Cubic TiNbTaMo from first principles

This crystal was derived from TiNbWMo (F-43m; itself made from TiWMo2 by substitution) by replacing W by Ta.

Method
We optimised the atoms and lattice with plane-wave PBEsol, keeping the symmetry. For comparison we relaxed it with the machine-learned potential MACE-MPA-0.

Computing times, on virtual CPUs of a shared Intel Xeon (Granite Rapids) server
Method | k-points | One run
PBEsol | 10×10×10 | 21 s on 1 CPU
r2SCAN | 10×10×10 | 18 s on 1 CPU
MACE-MPA-0 | n/a | under 1 s on 1 CPU
One run is the wall time to compute the 4-atom cell from scratch, at fixed geometry with those k-points, plus any analysis of its bands, orbitals and charges, which differs between methods.

PBEsol: This metal's phonons change too much with the k-mesh or smearing to give. The plasma energy is the unscreened one, from the bands' slopes on the Fermi surface, which was sampled on a fine grid of its own, and not on the k-mesh. It is not the plasmon's energy, which is shifted by transitions between bands. Among metals that have been measured, Drude fits to optical data mostly come within 10% of such values for simple and noble metals. They are up to about 40% lower for transition metals and their compounds, and lower still for strongly correlated ones. Spin-orbit coupling can matter with Ta: in tests on metals with 5d elements, it lowered the plasma energy by 5% typically and 17% at most. The resistivity is only the part that phonons cause in a perfect, ordered crystal, by the Boltzmann equation with harmonic phonons and no thermal expansion. In tests, half of 39 compounds measured 1.2 to 2 times PBEsol's, in part from their defects. A third measured more, carbides often several times as much, and a few somewhat less. Spin-orbit coupling is left out, and can matter with Ta: in tests with Ta, W, Re, Ir and Pt, leaving it out put the resistivity 4 to 36% low. With a mean free path under about 3 nm a real metal's resistivity begins to saturate. That is left out, and may be why PBEsol puts titanium's and vanadium's about 25% high.

Properties
Property | Method and value
Formation energy (eV/atom) | PBEsol gives −0.031, MACE-MPA-0 gives −0.026
Volume per atom (Å³) | PBEsol gives 16.49, MACE-MPA-0 gives 17.24
Resistivity from phonons at 300 K (mean over directions), in μΩ cm | PBEsol gives 23.4
Drude plasma energy (mean over directions), in eV | PBEsol gives 7.72

It has no band gap in PBEsol, and the states at the Fermi level are mainly Ti d, Nb d and Mo d. r2SCAN in a DFT program disagrees on the resistivity from phonons at 300 K (mean over directions), giving 31.0 μΩ cm.

Stability
At 0 K, PBEsol finds no imaginary vibration in a supercell of 108 atoms.

Structure
Cubic, F-43m (No. 216), with a = 6.413 Å
Ti 4b (0, 0, 1/2)
Nb 4c (1/4, 1/4, 1/4)
Mo 4d (1/4, 1/4, 3/4)
Ta 4a (0, 0, 0)